Relaxed structures: BaGaGeH

In BaGaGeH, every Ba atom was replaced by Ca or Sr. Each began in the structure of BaGaGeH, and the atoms and the lattice relaxed within its symmetry.

BaGaGeH (P3m1), relaxed in PBEsol (VASP):
{"group": "P3m1", "cell": {"a": 4.309, "c": 5.08}, "sites": [["Ba", "1b", "1/3", "2/3", 0.9998], ["Ga", "1a", 0, 0, 0.5464], ["Ge", "1c", "2/3", "1/3", 0.4466], ["H", "1a", 0, 0, 0.887]]}

BaGaGeH (P3m1), relaxed in LDA (GPAW):
{"group": "P3m1", "cell": {"a": 4.284, "c": 5.037}, "sites": [["Ba", "1b", "1/3", "2/3", 0.9976], ["Ga", "1a", 0, 0, 0.543], ["Ge", "1c", "2/3", "1/3", 0.4469], ["H", "1a", 0, 0, 0.8924]]}

SrGaGeH (P3m1), relaxed in PBEsol (VASP):
{"group": "P3m1", "cell": {"a": 4.202, "c": 4.86}, "sites": [["Ga", "1a", 0, 0, 0.5492], ["Ge", "1c", "2/3", "1/3", 0.4303], ["H", "1a", 0, 0, 0.9079], ["Sr", "1b", "1/3", "2/3", 0.9924]]}

SrGaGeH (P3m1), relaxed in LDA (GPAW):
{"group": "P3m1", "cell": {"a": 4.17, "c": 4.792}, "sites": [["Ga", "1a", 0, 0, 0.5465], ["Ge", "1c", "2/3", "1/3", 0.4278], ["H", "1a", 0, 0, 0.916], ["Sr", "1b", "1/3", "2/3", 0.9896]]}

SrGaGeH (P3m1), held on the lattice of BaGaGeH, relaxed in PBEsol (VASP):
{"group": "P3m1", "cell": {"a": 4.309, "c": 5.08}, "sites": [["Ga", "1a", 0, 0, 0.5522], ["Ge", "1c", "2/3", "1/3", 0.4333], ["H", "1a", 0, 0, 0.8988], ["Sr", "1b", "1/3", "2/3", 0.9955]]}

SrGaGeH (P3m1), held on the lattice of BaGaGeH, relaxed in LDA (GPAW):
{"group": "P3m1", "cell": {"a": 4.284, "c": 5.037}, "sites": [["Ga", "1a", 0, 0, 0.5499], ["Ge", "1c", "2/3", "1/3", 0.4312], ["H", "1a", 0, 0, 0.9052], ["Sr", "1b", "1/3", "2/3", 0.9936]]}
